Relaxed structures: Sc5SnSe4

In Sc5SnSe4, every Se atom was replaced by S or Te. Each began in the structure of Sc5SnSe4, and the atoms and the lattice relaxed within its symmetry.

Sc5SnS4 (I4/m), relaxed in PBEsol (VASP):
{"group": "I4/m", "cell": {"a": 8.355, "c": 5.326}, "sites": [["S", "8h", 0.1057, 0.2996, 0], ["Sc", "2a", 0, 0, 0], ["Sc", "8h", 0.103, 0.316, 0.5], ["Sn", "2b", 0, 0, 0.5]]}

Sc5SnTe4 (I4/m), relaxed in PBEsol (VASP):
{"group": "I4/m", "cell": {"a": 9.196, "c": 5.808}, "sites": [["Sc", "2a", 0, 0, 0], ["Sc", "8h", 0.0993, 0.2917, 0.5], ["Sn", "2b", 0, 0, 0.5], ["Te", "8h", 0.0971, 0.3022, 0]]}

Sc5SnS4 (I4/m), held on the lattice of Sc5SnSe4, relaxed in r2SCAN (VASP):
{"group": "I4/m", "cell": {"a": 8.79, "c": 5.572}, "sites": [["S", "8h", 0.102, 0.3032, 0], ["Sc", "2a", 0, 0, 0], ["Sc", "8h", 0.1035, 0.3103, 0.5], ["Sn", "2b", 0, 0, 0.5]]}

Sc5SnS4 (I4/m), held on the lattice of Sc5SnSe4, relaxed in PBEsol (VASP):
{"group": "I4/m", "cell": {"a": 8.672, "c": 5.501}, "sites": [["S", "8h", 0.1037, 0.3018, 0], ["Sc", "2a", 0, 0, 0], ["Sc", "8h", 0.103, 0.3137, 0.5], ["Sn", "2b", 0, 0, 0.5]]}
